Magnetic moments of Tb2PrNi3 (Pnma)

The starting structure is that of TbNi (Pnma), with the Tb on one of its sites replaced by Pr.

Method
VASP relaxed the atoms and the lattice in PBE, with PBE PAW potentials (Ni_pv, Pr_3, Tb_3), a 520 eV cutoff, Gaussian smearing of 0.1 eV and 1×6×5 k-points along the computed cell's own vectors. The spins are collinear and spin–orbit coupling is left out, so no moment has an orbital part. An atom's moment is the part within a sphere round it, so the atoms' moments needn't add up to the cell's.

Computing times, on virtual CPUs of a shared Intel Xeon server
Method | k-points | Work | Runs | Total CPU time
PBE (VASP) | 1×6×5 | 1 cell of 24 atoms, relaxed | 6 | 9.2 h
A total includes any relaxation, mostly from another method's geometry, and further runs for band edges, spin states, other properties or references, whose cells and meshes can differ.

The 4f electrons of Pr are frozen in the core, as in Pr³⁺, so no computed moment includes theirs. By Hund's rules the free ion has 3.2 μB, from spin and orbit together, and a crystal's field can lower that. The 4f electrons of Tb are frozen in the core, as in Tb³⁺, so no computed moment includes theirs. By Hund's rules the free ion has 9 μB, from spin and orbit together, and a crystal's field can lower that. The PBE formation energy is against the pure elements, each relaxed by the same method, and has no fitted corrections. In a test on known compounds, such values lay typically 0.05 eV per atom from measured enthalpies, and over 0.18 in one case of ten. It doesn't show whether the crystal is stable against other compounds.

Structure
The crystal is orthorhombic, Pnma (No. 62), with a = 21.376 Å, b = 4.241 Å, c = 5.506 Å. These and the sites are of the conventional cell, and the computed one has 24 atoms.

Element | Site | Position | Spin moment in PBE, without the 4f electrons of Pr and Tb (μB)
Ni | 4c | 0.1582, 3/4, 0.1259 | 0.00
Ni | 4c | 0.0127, 1/4, 0.6151 | 0.00
Ni | 4c | 0.1813, 1/4, 0.3893 | 0.00
Pr | 4c | 0.0622, 1/4, 0.1247 | 0.00
Tb | 4c | 0.3906, 1/4, 0.1144 | 0.00
Tb | 4c | 0.2277, 1/4, 0.8943 | 0.00

Results
Property | Method and value
Net spin moment of the 24-atom cell, without the 4f electrons of Pr and Tb | PBE gives 0.00 μB
Formation energy | PBE gives −0.388 eV/atom
Volume | PBE gives 20.80 Å³ per atom

In PBE the state given has no atom with a moment of 0.1 μB or more, and no gap or one of under 0.1 eV. Its spins started with sizes of 1.5 μB on Ni. The crystal was first relaxed from a start with parallel spins, and two other patterns of signs were then tried at that geometry. Both ended with much the same moments as the first. An order that wasn't tried may lie lower. The relaxation kept the symmetry of the atoms and their starting spins. Any distortions of under 0.02 Å were then averaged out.